Relaxed structures: ZrTiO4

In ZrTiO4, every O atom was replaced by S or Se. Each began in the structure of ZrTiO4, and the atoms and the lattice relaxed within its symmetry.

ZrTiS4 (I-4m2), unstable to distortion according to a learned potential, relaxed in PBEsol (VASP):
{"group": "I-4m2", "cell": {"a": 4.932, "c": 10.408}, "sites": [["S", "4e", 0, 0, 0.2424], ["S", "4f", 0, 0.5, 0.5213], ["Ti", "2d", 0, 0.5, 0.75], ["Zr", "2a", 0, 0, 0]]}

ZrTiSe4 (I-4m2), unstable to distortion according to a learned potential, relaxed in PBEsol (VASP):
{"group": "I-4m2", "cell": {"a": 5.184, "c": 10.51}, "sites": [["Se", "4e", 0, 0, 0.2517], ["Se", "4f", 0, 0.5, 0.5098], ["Ti", "2d", 0, 0.5, 0.75], ["Zr", "2a", 0, 0, 0]]}
